La3GdO4Cl4 (Pmm2)

The starting structure is Materials Project mp-1223064.

Method
VASP relaxed the atoms and the lattice in PBE+U, with PBE PAW potentials (O, Cl, La, Gd), a 520 eV cutoff, Gaussian smearing of 0.05 eV, U = 6 eV on Gd f and 6×3×3 k-points along the computed cell's own vectors. The spins are collinear and spin–orbit coupling is left out, so no moment has an orbital part. An atom's moment is the part within a sphere round it, so the atoms' moments needn't add up to the cell's. In a test, a search of spin orders like the one below ended with antiparallel spins for three in four known antiferromagnets, and with parallel ones for seven in eight ferromagnets.

Computing times, on virtual CPUs of a shared Intel Xeon server
Method | k-points | Work | Runs | Total CPU time
PBE+U (VASP) | 6×3×3 | 1 cell of 12 atoms, relaxed | 6 | 7.3 h
A total includes any relaxation, mostly from another method's geometry, and further runs for band edges, spin states, other properties or references, whose cells and meshes can differ.

The PBE+U formation energy is against the pure elements, each relaxed by the same method. It includes the fitted corrections of Wang et al. (2021) that the Materials Project uses: −0.687 eV for each O and −0.614 eV for each Cl. In a test on known compounds, such values lay typically 0.05 eV per atom from measured enthalpies, and over 0.18 in one case of ten. It doesn't show whether the crystal is stable against other compounds.

Structure
The crystal is orthorhombic (Pmm2). Its 12-atom cell in POSCAR format:
La3GdO4Cl4
1.0
4.0917 0 0
0 8.1841 0
0 0 6.9424
O Cl La Gd
4 4 3 1
Direct
0.5 0 0.9949
0.5 0.5 0.9985
0 0.7549 0.9971
0 0.2451 0.9971
0 0 0.3745
0 0.5 0.3683
0.5 0.7548 0.6319
0.5 0.2452 0.6319
0 0.5 0.8221
0.5 0.7518 0.1738
0.5 0.2482 0.1738
0 0 0.8361

Spin moments in μB, in the same order of atoms:
PBE+U: −0.02 0.00 −0.01 −0.01 0.00 0.00 0.00 0.00 0.00 0.00 0.00 6.84

Results
Net spin moment of the 12-atom cell: PBE+U gives 7.00 μB
Formation energy: PBE+U gives −3.584 eV/atom
Volume: PBE+U gives 19.37 Å³ per atom

In PBE+U the state given has parallel spins, and a gap at the computed k-points. Its spins started with sizes of 7 μB on Gd. The crystal was first relaxed from a start with parallel spins, and two other patterns of signs were then tried at that geometry. The first state is the one given. The nearest other had antiparallel spins that cancel, and lay within 1 meV per atom of Gd of it, above or below. So small a difference leaves the true order open. The relaxation kept the symmetry of the atoms and their starting spins. Any distortions of under 0.02 Å were then averaged out.